SrLa2Al2Ge4 (P-1)

This crystal was modelled from Sr3Al2Ge4 (C2/m) by replacing 66.7% of the Sr by La in an ordered pattern, then rearranging the La and Sr atoms into a pattern of space group P-1.

r2SCAN: meta-GGA DFT (VASP), gave the structure
HSE06: hybrid DFT (VASP), at the r2SCAN geometry
PBEsol: plane-wave DFT (VASP), relaxed for itself

Computing times, on virtual CPUs of a shared Intel Xeon server
Method | k-points | One run
r2SCAN (VASP) | 5×4×4 | 17 min on 16 CPUs
PBEsol (VASP) | 5×4×4 | 5.3 min on 16 CPUs
HSE06 (VASP) | 6×4×4 | 7.3 h on 16 CPUs
One run is the wall time to compute the 18-atom cell from scratch, at fixed geometry with those k-points, plus any analysis of its bands, orbitals and charges, which differs between methods. HSE06 (VASP) takes its exact exchange from every second k-point along each axis.

HSE06 tends to make a metal's bands too wide and its moments too large, so a GGA is often nearer to measurement. The density of states is a broadened average over interpolated bands, and can be 20% or more from the value at the Fermi level itself.

data_SrLa2Al2Ge4
_symmetry_space_group_name_H-M 'P-1'
_symmetry_Int_Tables_number 2
_cell_length_a 6.311
_cell_length_b 8.593
_cell_length_c 8.98
_cell_angle_alpha 103.72
_cell_angle_beta 101.69
_cell_angle_gamma 109.87
loop_
_atom_site_label
_atom_site_fract_x
_atom_site_fract_y
_atom_site_fract_z
Al1 0.0449 0.6789 0.1668
Al2 0.0411 0.1741 0.1608
Ge1 0.8167 0.3581 0.1034
Ge2 0.1918 0.1509 0.8974
Ge3 0.6207 0.1704 0.556
Ge4 0.3798 0.3309 0.4406
La1 0 0.5 0.5
La2 0 0 0.5
La3 0.4629 0.5388 0.191
Sr1 0.466 0.0383 0.1876

Method | Formation energy (eV/atom) | Volume per atom (Å³) | Density of states within 0.4 eV of E_F (states/eV per atom)
r2SCAN | −0.661 | 23.50 | 0.42
HSE06 | n/a | n/a | 0.32
PBEsol | −0.627 | 22.76 | 0.44

It has no band gap in r2SCAN. It has none in HSE06 either. r2SCAN in the program GPAW has no result, as it didn't converge within the allowed steps.

At 0 K, the machine-learned potential PET-MAD-S 1.6 finds no imaginary vibration in a supercell of 36 atoms. In r2SCAN another ordering, of space group P-1, lies 11 meV/atom lower.